Relaxed structures: AgAl

In AgAl, one Ag atom in 16 was replaced by Cu, In or Au. All runs used one cell of 32 atoms, in which the atoms and the lattice relaxed.

Cu substituting for Ag in AgAl (R-3m), 1 in 16, relaxed in PBEsol (VASP):
{"group": "R-3m", "cell": {"a": 11.636, "c": 13.111}, "sites": [["Ag", "9e", 0, 0.5, 0], ["Ag", "18f", 0, 0.2477, 0], ["Ag", "18h", 0.0834, 0.1669, 0.6674], ["Al", "3b", 0, 0, 0.5], ["Al", "9d", 0, 0.5, 0.5], ["Al", "18g", 0, 0.2503, 0.5], ["Al", "18h", 0.0809, 0.1619, 0.1631], ["Cu", "3a", 0, 0, 0]]}

In substituting for Ag in AgAl (R-3m), 1 in 16, relaxed in PBEsol (VASP):
{"group": "R-3m", "cell": {"a": 11.78, "c": 13.153}, "sites": [["Ag", "9e", 0, 0.5, 0], ["Ag", "18f", 0, 0.2523, 0], ["Ag", "18h", 0.0832, 0.1663, 0.6672], ["Al", "3b", 0, 0, 0.5], ["Al", "9d", 0, 0.5, 0.5], ["Al", "18g", 0, 0.2479, 0.5], ["Al", "18h", 0.0865, 0.173, 0.1708], ["In", "3a", 0, 0, 0]]}

Au substituting for Ag in AgAl (R-3m), 1 in 16, relaxed in PBEsol (VASP):
{"group": "R-3m", "cell": {"a": 11.698, "c": 13.117}, "sites": [["Ag", "9e", 0, 0.5, 0], ["Ag", "18f", 0, 0.2522, 0], ["Ag", "18h", 0.0829, 0.1657, 0.6679], ["Al", "3b", 0, 0, 0.5], ["Al", "9d", 0, 0.5, 0.5], ["Al", "18g", 0, 0.2499, 0.5], ["Al", "18h", 0.083, 0.166, 0.1644], ["Au", "3a", 0, 0, 0]]}
